Relaxed structures: HfTe2

In HfTe2, one Hf atom in 9 was replaced by Zr, Nb or Ta. All runs used one cell of 27 atoms, in which the atoms and the lattice relaxed.

HfTe2 (P-3m1), relaxed in r2SCAN+D3(BJ):
{"group": "P-3m1", "cell": {"a": 3.973, "c": 6.765}, "sites": [["Hf", "1a", 0, 0, 0], ["Te", "2d", "1/3", "2/3", 0.7422]]}

Zr substituting for Hf in HfTe2 (P-3m1), 1 in 9, relaxed in r2SCAN+D3(BJ):
{"group": "R-3m", "cell": {"a": 11.923, "c": 20.28}, "sites": [["Hf", "6c", 0, 0, 0.3333], ["Hf", "18f", 0, 0.3332, 0], ["Te", "18h", 0.1094, 0.5547, 0.7531], ["Te", "18h", 0.1111, 0.2221, 0.4192], ["Te", "18h", 0.1111, 0.5555, 0.4193], ["Zr", "3a", 0, 0, 0]]}

Zr substituting for Hf in HfTe2 (P-3m1), 1 in 9, relaxed in rVV10:
{"group": "R-3m", "cell": {"a": 12.033, "c": 20.277}, "sites": [["Hf", "6c", 0, 0, 0.3334], ["Hf", "18f", 0, 0.3329, 0], ["Te", "18h", 0.1097, 0.5548, 0.7549], ["Te", "18h", 0.1111, 0.5555, 0.421], ["Te", "18h", 0.1111, 0.5556, 0.0875], ["Zr", "3a", 0, 0, 0]]}

Zr substituting for Hf in HfTe2 (P-3m1), 1 in 9, relaxed in HSE06+D3(BJ):
{"group": "R-3m", "cell": {"a": 11.652, "c": 19.372}, "sites": [["Hf", "6c", 0, 0, 0.3333], ["Hf", "18f", 0, 0.3331, 0], ["Te", "18h", 0.1101, 0.5551, 0.7582], ["Te", "18h", 0.1111, 0.5555, 0.4245], ["Te", "18h", 0.1111, 0.2222, 0.4244], ["Zr", "3a", 0, 0, 0]]}

Nb substituting for Hf in HfTe2 (P-3m1), 1 in 9, relaxed in r2SCAN+D3(BJ):
{"group": "R-3m", "cell": {"a": 11.798, "c": 20.296}, "sites": [["Hf", "6c", 0, 0, 0.3341], ["Hf", "18f", 0, 0.3313, 0], ["Nb", "3a", 0, 0, 0], ["Te", "18h", 0.1091, 0.2182, 0.0864], ["Te", "18h", 0.1101, 0.555, 0.0866], ["Te", "18h", 0.111, 0.5555, 0.4199]]}

Nb substituting for Hf in HfTe2 (P-3m1), 1 in 9, relaxed in rVV10:
{"group": "R-3m", "cell": {"a": 11.924, "c": 20.315}, "sites": [["Hf", "6c", 0, 0, 0.3344], ["Hf", "18f", 0, 0.3308, 0], ["Nb", "3a", 0, 0, 0], ["Te", "18h", 0.1091, 0.2182, 0.0881], ["Te", "18h", 0.1099, 0.5549, 0.0881], ["Te", "18h", 0.1111, 0.2222, 0.7547]]}

Nb substituting for Hf in HfTe2 (P-3m1), 1 in 9, relaxed in HSE06+D3(BJ):
{"group": "R-3m", "cell": {"a": 11.51, "c": 19.365}, "sites": [["Hf", "6c", 0, 0, 0.3343], ["Hf", "18f", 0, 0.331, 0], ["Nb", "3a", 0, 0, 0], ["Te", "18h", 0.1087, 0.2174, 0.0916], ["Te", "18h", 0.1097, 0.5549, 0.0921], ["Te", "18h", 0.1111, 0.2221, 0.7586]]}

Ta substituting for Hf in HfTe2 (P-3m1), 1 in 9, relaxed in r2SCAN+D3(BJ):
{"group": "R-3m", "cell": {"a": 11.803, "c": 20.303}, "sites": [["Hf", "6c", 0, 0, 0.334], ["Hf", "18f", 0, 0.3322, 0], ["Ta", "3a", 0, 0, 0], ["Te", "18h", 0.1085, 0.217, 0.0858], ["Te", "18h", 0.1102, 0.5551, 0.0868], ["Te", "18h", 0.111, 0.5555, 0.4199]]}

Ta substituting for Hf in HfTe2 (P-3m1), 1 in 9, relaxed in rVV10:
{"group": "R-3m", "cell": {"a": 11.93, "c": 20.324}, "sites": [["Hf", "6c", 0, 0, 0.3342], ["Hf", "18f", 0, 0.332, 0], ["Ta", "3a", 0, 0, 0], ["Te", "18h", 0.1086, 0.2173, 0.0874], ["Te", "18h", 0.1101, 0.555, 0.0883], ["Te", "18h", 0.1111, 0.2222, 0.7547]]}

Ta substituting for Hf in HfTe2 (P-3m1), 1 in 9, relaxed in HSE06+D3(BJ):
{"group": "R-3m", "cell": {"a": 11.527, "c": 19.366}, "sites": [["Hf", "6c", 0, 0, 0.3343], ["Hf", "18f", 0, 0.332, 0], ["Ta", "3a", 0, 0, 0], ["Te", "18h", 0.1085, 0.2169, 0.0911], ["Te", "18h", 0.1099, 0.5549, 0.0921], ["Te", "18h", 0.1111, 0.2221, 0.7585]]}
